Relaxed structures: Zr2Ti2Ru3N7

Biaxial strain was applied to Zr2Ti2Ru3N7 in the (0001) plane. Positive strain is tensile. The atoms and the rest of the lattice relaxed, so that the only stress is the imposed one.

Zr2Ti2Ru3N7 (R3m), relaxed in r2SCAN:
{"group": "R3m", "cell": {"a": 3.187, "c": 49.425}, "sites": [["N", "3a", 0, 0, 0.0733], ["N", "3a", 0, 0, 0.2092], ["N", "3a", 0, 0, 0.3625], ["N", "3a", 0, 0, 0.4974], ["N", "3a", 0, 0, 0.6502], ["N", "3a", 0, 0, 0.7859], ["N", "3a", 0, 0, 0.9299], ["Ru", "3a", 0, 0, 0.0007], ["Ru", "3a", 0, 0, 0.1403], ["Ru", "3a", 0, 0, 0.7182], ["Ti", "3a", 0, 0, 0.4249], ["Ti", "3a", 0, 0, 0.8482], ["Zr", "3a", 0, 0, 0.2906], ["Zr", "3a", 0, 0, 0.5687]]}

Zr2Ti2Ru3N7 (R3m), relaxed in HSE06:
{"group": "R3m", "cell": {"a": 3.171, "c": 48.936}, "sites": [["N", "3a", 0, 0, 0.0698], ["N", "3a", 0, 0, 0.2147], ["N", "3a", 0, 0, 0.3502], ["N", "3a", 0, 0, 0.5029], ["N", "3a", 0, 0, 0.6387], ["N", "3a", 0, 0, 0.7911], ["N", "3a", 0, 0, 0.9272], ["Ru", "3a", 0, 0, 0.2815], ["Ru", "3a", 0, 0, 0.8592], ["Ru", "3a", 0, 0, 0.9987], ["Ti", "3a", 0, 0, 0.1516], ["Ti", "3a", 0, 0, 0.5751], ["Zr", "3a", 0, 0, 0.4309], ["Zr", "3a", 0, 0, 0.7083]]}

Zr2Ti2Ru3N7 (R3m), -0.5% biaxial strain in the (0001) plane, relaxed in r2SCAN:
{"group": "R3m", "cell": {"a": 3.171, "c": 49.716}, "sites": [["N", "3a", 0, 0, 0.0737], ["N", "3a", 0, 0, 0.2092], ["N", "3a", 0, 0, 0.3628], ["N", "3a", 0, 0, 0.4976], ["N", "3a", 0, 0, 0.6501], ["N", "3a", 0, 0, 0.786], ["N", "3a", 0, 0, 0.9299], ["Ru", "3a", 0, 0, 0.0005], ["Ru", "3a", 0, 0, 0.1402], ["Ru", "3a", 0, 0, 0.718], ["Ti", "3a", 0, 0, 0.4249], ["Ti", "3a", 0, 0, 0.8483], ["Zr", "3a", 0, 0, 0.2903], ["Zr", "3a", 0, 0, 0.5687]]}

Zr2Ti2Ru3N7 (R3m), -0.5% biaxial strain in the (0001) plane, relaxed in PBEsol:
{"group": "R3m", "cell": {"a": 3.152, "c": 49.065}, "sites": [["N", "3a", 0, 0, 0.0728], ["N", "3a", 0, 0, 0.2082], ["N", "3a", 0, 0, 0.3629], ["N", "3a", 0, 0, 0.4955], ["N", "3a", 0, 0, 0.6508], ["N", "3a", 0, 0, 0.7856], ["N", "3a", 0, 0, 0.9297], ["Ru", "3a", 0, 0, 0.0009], ["Ru", "3a", 0, 0, 0.1411], ["Ru", "3a", 0, 0, 0.7188], ["Ti", "3a", 0, 0, 0.426], ["Ti", "3a", 0, 0, 0.8489], ["Zr", "3a", 0, 0, 0.2902], ["Zr", "3a", 0, 0, 0.5685]]}

Zr2Ti2Ru3N7 (R3m), -0.5% biaxial strain in the (0001) plane, relaxed in HSE06:
{"group": "R3m", "cell": {"a": 3.154, "c": 49.161}, "sites": [["N", "3a", 0, 0, 0.0698], ["N", "3a", 0, 0, 0.2147], ["N", "3a", 0, 0, 0.3502], ["N", "3a", 0, 0, 0.5028], ["N", "3a", 0, 0, 0.6386], ["N", "3a", 0, 0, 0.7911], ["N", "3a", 0, 0, 0.927], ["Ru", "3a", 0, 0, 0.2816], ["Ru", "3a", 0, 0, 0.8592], ["Ru", "3a", 0, 0, 0.9988], ["Ti", "3a", 0, 0, 0.1516], ["Ti", "3a", 0, 0, 0.5751], ["Zr", "3a", 0, 0, 0.4309], ["Zr", "3a", 0, 0, 0.7085]]}

Zr2Ti2Ru3N7 (R3m), -1% biaxial strain in the (0001) plane, relaxed in r2SCAN:
{"group": "R3m", "cell": {"a": 3.155, "c": 50.003}, "sites": [["N", "3a", 0, 0, 0.074], ["N", "3a", 0, 0, 0.2091], ["N", "3a", 0, 0, 0.3631], ["N", "3a", 0, 0, 0.4978], ["N", "3a", 0, 0, 0.65], ["N", "3a", 0, 0, 0.786], ["N", "3a", 0, 0, 0.9298], ["Ru", "3a", 0, 0, 0.0003], ["Ru", "3a", 0, 0, 0.14], ["Ru", "3a", 0, 0, 0.7179], ["Ti", "3a", 0, 0, 0.425], ["Ti", "3a", 0, 0, 0.8484], ["Zr", "3a", 0, 0, 0.29], ["Zr", "3a", 0, 0, 0.5686]]}

Zr2Ti2Ru3N7 (R3m), -1% biaxial strain in the (0001) plane, relaxed in PBEsol:
{"group": "R3m", "cell": {"a": 3.136, "c": 49.378}, "sites": [["N", "3a", 0, 0, 0.0733], ["N", "3a", 0, 0, 0.208], ["N", "3a", 0, 0, 0.3635], ["N", "3a", 0, 0, 0.4955], ["N", "3a", 0, 0, 0.6507], ["N", "3a", 0, 0, 0.7856], ["N", "3a", 0, 0, 0.9296], ["Ru", "3a", 0, 0, 0.0006], ["Ru", "3a", 0, 0, 0.1412], ["Ru", "3a", 0, 0, 0.7187], ["Ti", "3a", 0, 0, 0.4261], ["Ti", "3a", 0, 0, 0.849], ["Zr", "3a", 0, 0, 0.2898], ["Zr", "3a", 0, 0, 0.5683]]}

Zr2Ti2Ru3N7 (R3m), -1% biaxial strain in the (0001) plane, relaxed in HSE06:
{"group": "R3m", "cell": {"a": 3.139, "c": 49.381}, "sites": [["N", "3a", 0, 0, 0.0731], ["N", "3a", 0, 0, 0.2089], ["N", "3a", 0, 0, 0.3615], ["N", "3a", 0, 0, 0.4974], ["N", "3a", 0, 0, 0.6498], ["N", "3a", 0, 0, 0.7853], ["N", "3a", 0, 0, 0.9301], ["Ru", "3a", 0, 0, 0.001], ["Ru", "3a", 0, 0, 0.1407], ["Ru", "3a", 0, 0, 0.7184], ["Ti", "3a", 0, 0, 0.4249], ["Ti", "3a", 0, 0, 0.8484], ["Zr", "3a", 0, 0, 0.2914], ["Zr", "3a", 0, 0, 0.5691]]}

Zr2Ti2Ru3N7 (R3m), -1.5% biaxial strain in the (0001) plane, relaxed in r2SCAN:
{"group": "R3m", "cell": {"a": 3.139, "c": 50.307}, "sites": [["N", "3a", 0, 0, 0.0743], ["N", "3a", 0, 0, 0.209], ["N", "3a", 0, 0, 0.3633], ["N", "3a", 0, 0, 0.498], ["N", "3a", 0, 0, 0.6499], ["N", "3a", 0, 0, 0.786], ["N", "3a", 0, 0, 0.9297], ["Ru", "3a", 0, 0, 0], ["Ru", "3a", 0, 0, 0.1399], ["Ru", "3a", 0, 0, 0.7178], ["Ti", "3a", 0, 0, 0.4251], ["Ti", "3a", 0, 0, 0.8485], ["Zr", "3a", 0, 0, 0.2897], ["Zr", "3a", 0, 0, 0.5686]]}

Zr2Ti2Ru3N7 (R3m), -1.5% biaxial strain in the (0001) plane, relaxed in PBEsol:
{"group": "R3m", "cell": {"a": 3.12, "c": 49.686}, "sites": [["N", "3a", 0, 0, 0.0735], ["N", "3a", 0, 0, 0.2077], ["N", "3a", 0, 0, 0.3636], ["N", "3a", 0, 0, 0.4953], ["N", "3a", 0, 0, 0.6506], ["N", "3a", 0, 0, 0.7853], ["N", "3a", 0, 0, 0.9296], ["Ru", "3a", 0, 0, 0.0004], ["Ru", "3a", 0, 0, 0.1417], ["Ru", "3a", 0, 0, 0.7188], ["Ti", "3a", 0, 0, 0.4263], ["Ti", "3a", 0, 0, 0.8493], ["Zr", "3a", 0, 0, 0.2896], ["Zr", "3a", 0, 0, 0.5683]]}

Zr2Ti2Ru3N7 (R3m), -1.5% biaxial strain in the (0001) plane, relaxed in HSE06:
{"group": "R3m", "cell": {"a": 3.123, "c": 49.609}, "sites": [["N", "3a", 0, 0, 0.0699], ["N", "3a", 0, 0, 0.2146], ["N", "3a", 0, 0, 0.3502], ["N", "3a", 0, 0, 0.5024], ["N", "3a", 0, 0, 0.6384], ["N", "3a", 0, 0, 0.7911], ["N", "3a", 0, 0, 0.9267], ["Ru", "3a", 0, 0, 0.2816], ["Ru", "3a", 0, 0, 0.8594], ["Ru", "3a", 0, 0, 0.9991], ["Ti", "3a", 0, 0, 0.1516], ["Ti", "3a", 0, 0, 0.5751], ["Zr", "3a", 0, 0, 0.431], ["Zr", "3a", 0, 0, 0.7088]]}

Zr2Ti2Ru3N7 (R3m), -1.5% biaxial strain in the (0001) plane, other dimensions held, relaxed in r2SCAN:
{"group": "R3m", "cell": {"a": 3.139, "c": 49.434}, "sites": [["N", "3a", 0, 0, 0.0736], ["N", "3a", 0, 0, 0.2088], ["N", "3a", 0, 0, 0.3626], ["N", "3a", 0, 0, 0.4973], ["N", "3a", 0, 0, 0.6502], ["N", "3a", 0, 0, 0.7857], ["N", "3a", 0, 0, 0.9298], ["Ru", "3a", 0, 0, 0.0007], ["Ru", "3a", 0, 0, 0.1403], ["Ru", "3a", 0, 0, 0.7182], ["Ti", "3a", 0, 0, 0.4253], ["Ti", "3a", 0, 0, 0.8486], ["Zr", "3a", 0, 0, 0.2903], ["Zr", "3a", 0, 0, 0.5686]]}

Zr2Ti2Ru3N7 (R3m), -1.5% biaxial strain in the (0001) plane, other dimensions held, relaxed in PBEsol:
{"group": "R3m", "cell": {"a": 3.12, "c": 48.78}, "sites": [["N", "3a", 0, 0, 0.0725], ["N", "3a", 0, 0, 0.2079], ["N", "3a", 0, 0, 0.3624], ["N", "3a", 0, 0, 0.4951], ["N", "3a", 0, 0, 0.6509], ["N", "3a", 0, 0, 0.785], ["N", "3a", 0, 0, 0.9297], ["Ru", "3a", 0, 0, 0.0011], ["Ru", "3a", 0, 0, 0.1416], ["Ru", "3a", 0, 0, 0.719], ["Ti", "3a", 0, 0, 0.4264], ["Ti", "3a", 0, 0, 0.8495], ["Zr", "3a", 0, 0, 0.2903], ["Zr", "3a", 0, 0, 0.5686]]}

Zr2Ti2Ru3N7 (R3m), -1.5% biaxial strain in the (0001) plane, other dimensions held, relaxed in HSE06:
{"group": "R3m", "cell": {"a": 3.123, "c": 48.951}, "sites": [["N", "3a", 0, 0, 0.0699], ["N", "3a", 0, 0, 0.2148], ["N", "3a", 0, 0, 0.3501], ["N", "3a", 0, 0, 0.5029], ["N", "3a", 0, 0, 0.6387], ["N", "3a", 0, 0, 0.7913], ["N", "3a", 0, 0, 0.9271], ["Ru", "3a", 0, 0, 0.2814], ["Ru", "3a", 0, 0, 0.8591], ["Ru", "3a", 0, 0, 0.9988], ["Ti", "3a", 0, 0, 0.1514], ["Ti", "3a", 0, 0, 0.5749], ["Zr", "3a", 0, 0, 0.431], ["Zr", "3a", 0, 0, 0.7085]]}
